Relaxed structures: MgCdZn2S4

In MgCdZn2S4, one Cd atom in 4 was replaced by Al, Ag or In. All runs used one cell of 32 atoms, in which the atoms and the lattice relaxed.

MgCdZn2S4 (P3m1), relaxed in r2SCAN (VASP):
{"group": "P3m1", "cell": {"a": 3.935, "c": 12.962}, "sites": [["Cd", "1a", 0, 0, 0.7536], ["Mg", "1c", "2/3", "1/3", 0.2498], ["S", "1a", 0, 0, 0.9493], ["S", "1b", "1/3", "2/3", 0.1851], ["S", "1b", "1/3", "2/3", 0.6739], ["S", "1c", "2/3", "1/3", 0.4387], ["Zn", "1b", "1/3", "2/3", 0.005], ["Zn", "1b", "1/3", "2/3", 0.4946]]}

MgCdZn2S4 (P3m1), relaxed in PBEsol (VASP):
{"group": "P3m1", "cell": {"a": 3.914, "c": 12.895}, "sites": [["Cd", "1c", "2/3", "1/3", 0.2465], ["Mg", "1b", "1/3", "2/3", 0.7499], ["S", "1a", 0, 0, 0.3254], ["S", "1a", 0, 0, 0.8161], ["S", "1b", "1/3", "2/3", 0.5599], ["S", "1c", "2/3", "1/3", 0.0515], ["Zn", "1a", 0, 0, 0.5046], ["Zn", "1a", 0, 0, 0.9961]]}

Al substituting for Cd in MgCdZn2S4 (P3m1), 1 in 4, relaxed in r2SCAN (VASP):
{"group": "P3m1", "cell": {"a": 7.874, "c": 12.887}, "sites": [["Al", "1a", 0, 0, 0.7471], ["Cd", "3d", 0.5005, 0.001, 0.7554], ["Mg", "1b", "1/3", "2/3", 0.2521], ["Mg", "3d", 0.3318, 0.1659, 0.249], ["S", "1a", 0, 0, 0.9285], ["S", "1b", "1/3", "2/3", 0.4467], ["S", "1c", "2/3", "1/3", 0.1889], ["S", "1c", "2/3", "1/3", 0.6723], ["S", "3d", 0.1536, 0.3073, 0.6806], ["S", "3d", 0.1664, 0.3327, 0.1835], ["S", "3d", 0.3329, 0.1664, 0.4389], ["S", "3d", 0.5011, 0.0023, 0.9511], ["Zn", "1c", "2/3", "1/3", 0.0079], ["Zn", "1c", "2/3", "1/3", 0.4924], ["Zn", "3d", 0.1638, 0.3275, 0.4951], ["Zn", "3d", 0.1678, 0.3357, 0.0012]]}

Al substituting for Cd in MgCdZn2S4 (P3m1), 1 in 4, relaxed in PBEsol (VASP):
{"group": "P3m1", "cell": {"a": 7.834, "c": 12.831}, "sites": [["Al", "1a", 0, 0, 0.7482], ["Cd", "3d", 0.5011, 0.0021, 0.7554], ["Mg", "1b", "1/3", "2/3", 0.2523], ["Mg", "3d", 0.3316, 0.1658, 0.2494], ["S", "1a", 0, 0, 0.9303], ["S", "1b", "1/3", "2/3", 0.4474], ["S", "1c", "2/3", "1/3", 0.1876], ["S", "1c", "2/3", "1/3", 0.6726], ["S", "3d", 0.1551, 0.3102, 0.6809], ["S", "3d", 0.1665, 0.333, 0.1822], ["S", "3d", 0.3328, 0.1664, 0.4403], ["S", "3d", 0.5011, 0.0021, 0.9502], ["Zn", "1c", "2/3", "1/3", 0.0069], ["Zn", "1c", "2/3", "1/3", 0.4927], ["Zn", "3d", 0.1641, 0.3282, 0.4954], ["Zn", "3d", 0.1676, 0.3352, 0.0003]]}

Ag substituting for Cd in MgCdZn2S4 (P3m1), 1 in 4, relaxed in r2SCAN (VASP):
{"group": "P3m1", "cell": {"a": 7.82, "c": 13.009}, "sites": [["Ag", "1a", 0, 0, 0.7553], ["Cd", "3d", 0.0016, 0.5008, 0.7546], ["Mg", "1b", "1/3", "2/3", 0.2498], ["Mg", "3d", 0.3333, 0.1666, 0.2497], ["S", "1a", 0, 0, 0.9478], ["S", "1b", "1/3", "2/3", 0.4386], ["S", "1c", "2/3", "1/3", 0.1841], ["S", "1c", "2/3", "1/3", 0.6737], ["S", "3d", 0.0007, 0.5004, 0.9488], ["S", "3d", 0.1642, 0.3284, 0.6737], ["S", "3d", 0.1668, 0.3336, 0.1848], ["S", "3d", 0.3333, 0.1667, 0.4385], ["Zn", "1c", "2/3", "1/3", 0.0044], ["Zn", "1c", "2/3", "1/3", 0.4947], ["Zn", "3d", 0.1644, 0.3287, 0.005], ["Zn", "3d", 0.1668, 0.3336, 0.4954]]}

Ag substituting for Cd in MgCdZn2S4 (P3m1), 1 in 4, relaxed in PBEsol (VASP):
{"group": "P3m1", "cell": {"a": 7.779, "c": 12.938}, "sites": [["Ag", "1a", 0, 0, 0.7556], ["Cd", "3d", 0.0022, 0.5011, 0.7542], ["Mg", "1b", "1/3", "2/3", 0.2504], ["Mg", "3d", 0.3334, 0.1667, 0.25], ["S", "1a", 0, 0, 0.9462], ["S", "1b", "1/3", "2/3", 0.4402], ["S", "1c", "2/3", "1/3", 0.1826], ["S", "1c", "2/3", "1/3", 0.6745], ["S", "3d", 0.0009, 0.5004, 0.9479], ["S", "3d", 0.1633, 0.3267, 0.6749], ["S", "3d", 0.1668, 0.3337, 0.1835], ["S", "3d", 0.3332, 0.1666, 0.4398], ["Zn", "1c", "2/3", "1/3", 0.0028], ["Zn", "1c", "2/3", "1/3", 0.4954], ["Zn", "3d", 0.1645, 0.329, 0.0038], ["Zn", "3d", 0.1668, 0.3336, 0.4966]]}

In substituting for Cd in MgCdZn2S4 (P3m1), 1 in 4, relaxed in r2SCAN (VASP):
{"group": "P3m1", "cell": {"a": 7.864, "c": 13.112}, "sites": [["Cd", "3d", 0.0001, 0.5, 0.7552], ["In", "1a", 0, 0, 0.7541], ["Mg", "1b", "1/3", "2/3", 0.2499], ["Mg", "3d", 0.3342, 0.1671, 0.2499], ["S", "1a", 0, 0, 0.9589], ["S", "1b", "1/3", "2/3", 0.4357], ["S", "1c", "2/3", "1/3", 0.1839], ["S", "1c", "2/3", "1/3", 0.6741], ["S", "3d", 0.0009, 0.5005, 0.9493], ["S", "3d", 0.1671, 0.3342, 0.1866], ["S", "3d", 0.1686, 0.3373, 0.6694], ["S", "3d", 0.3344, 0.1672, 0.4376], ["Zn", "1c", "2/3", "1/3", 0.0054], ["Zn", "1c", "2/3", "1/3", 0.4959], ["Zn", "3d", 0.1673, 0.3346, 0.0084], ["Zn", "3d", 0.1674, 0.3348, 0.4908]]}

In substituting for Cd in MgCdZn2S4 (P3m1), 1 in 4, relaxed in PBEsol (VASP):
{"group": "P3m1", "cell": {"a": 7.841, "c": 12.996}, "sites": [["Cd", "3d", 0.5009, 0.0018, 0.7558], ["In", "1a", 0, 0, 0.7525], ["Mg", "1b", "1/3", "2/3", 0.2496], ["Mg", "3d", 0.3339, 0.167, 0.2503], ["S", "1a", 0, 0, 0.9537], ["S", "1b", "1/3", "2/3", 0.4378], ["S", "1c", "2/3", "1/3", 0.1837], ["S", "1c", "2/3", "1/3", 0.6744], ["S", "3d", 0.0003, 0.5002, 0.9493], ["S", "3d", 0.1667, 0.3334, 0.1849], ["S", "3d", 0.1689, 0.3378, 0.6718], ["S", "3d", 0.3339, 0.167, 0.4396], ["Zn", "1c", "2/3", "1/3", 0.0046], ["Zn", "1c", "2/3", "1/3", 0.4953], ["Zn", "3d", 0.1671, 0.3342, 0.4917], ["Zn", "3d", 0.1677, 0.3353, 0.0061]]}
